Relaxed structures: GeVCSn

Hydrostatic pressure was applied to GeVCSn. The atoms and the lattice relaxed at each pressure.

GeVCSn (R3m), at 2 GPa, relaxed in rev-vdW-DF2 (VASP):
{"group": "R3m", "cell": {"a": 3.11, "c": 24.878}, "sites": [["C", "3a", 0, 0, 0.8696], ["Ge", "3a", 0, 0, 0.4076], ["Sn", "3a", 0, 0, 0.9638], ["V", "3a", 0, 0, 0.509]]}

GeVCSn (R3m), at 4 GPa, relaxed in rev-vdW-DF2 (VASP):
{"group": "R3m", "cell": {"a": 3.082, "c": 24.683}, "sites": [["C", "3a", 0, 0, 0.8703], ["Ge", "3a", 0, 0, 0.407], ["Sn", "3a", 0, 0, 0.9644], ["V", "3a", 0, 0, 0.5083]]}

GeVCSn (R3m), at 8 GPa, relaxed in rev-vdW-DF2 (VASP):
{"group": "R3m", "cell": {"a": 3.035, "c": 24.372}, "sites": [["C", "3a", 0, 0, 0.1284], ["Ge", "3a", 0, 0, 0.594], ["Sn", "3a", 0, 0, 0.0347], ["V", "3a", 0, 0, 0.4929]]}
